Crystal record: Zr4SiGe (P4/nbm)

This crystal was derived from Zr2Si (I4/mcm) by making a 1 + 1 superlattice of Si and Ge (001) planes.

The geometry is from r2SCAN (our DFT code, 500 eV cutoff) under symmetry constraints. Values from the hybrid HSE06 (our DFT code), PBEsol (our DFT code) and the machine-learned potential PET-OMat-S follow a separate relaxation.

Computing times, on virtual CPUs of a shared AMD EPYC server
Method | k-points | One run
r2SCAN (our DFT code) | 6×5×5 | 66 s on 1 CPU
r2SCAN (VASP) | 6×5×5 | not given
PBEsol (our DFT code) | 6×5×5 | 28 s on 1 CPU
MN15-L (VASP) | 6×5×5 | not given
SCAN (VASP) | 6×5×5 | not given
HSE06 (our DFT code) | 6×5×5 | 79 s on 6 CPUs
PET-OMat-S | n/a | under 1 s on 1 CPU
One run is the wall time to compute the 12-atom cell from scratch, at fixed geometry with those k-points, plus any analysis of its bands, orbitals and charges, which differs between methods.

HSE06 tends to make a metal's bands too wide and its moments too large, so a GGA is often nearer to measurement. The density of states is a broadened average over interpolated bands, and can be 20% or more from the value at the Fermi level itself.

The crystal is tetragonal (P4/nbm). Its primitive cell in POSCAR format:
Zr4SiGe
1.0
0 0 5.3459
6.6545 0 0
0 6.6545 0
Ge Si Zr
2 2 8
Direct
0.25 0.5 0.5
0.25 0 0
0.75 0 0
0.75 0.5 0.5
0.9954 0.8433 0.6567
0.5046 0.3433 0.1567
0.9954 0.1567 0.3433
0.5046 0.6567 0.8433
0.9954 0.3433 0.8433
0.5046 0.8433 0.3433
0.9954 0.6567 0.1567
0.5046 0.1567 0.6567

Property | r2SCAN | HSE06 | PBEsol | PET-OMat-S
Formation energy (eV/atom) | −0.826 | −0.863 | −0.828 | −0.759
Volume per atom (Å³) | 19.73 | 19.59 | 19.15 | 19.82
Bulk modulus (GPa) | n/a | n/a | 132 | 122
Density of states within 0.4 eV of E_F (states/eV per atom) | 0.49 | 0.35 | 0.57 | n/a
Shear modulus (GPa) | n/a | n/a | 90 | 87
Debye temperature from elasticity (K) | n/a | n/a | 450 | 444

It has no band gap in r2SCAN, and the states at the Fermi level are mainly Zr d. It has none in HSE06 either.

At 0 K, PBEsol finds no imaginary vibration at the zone centre.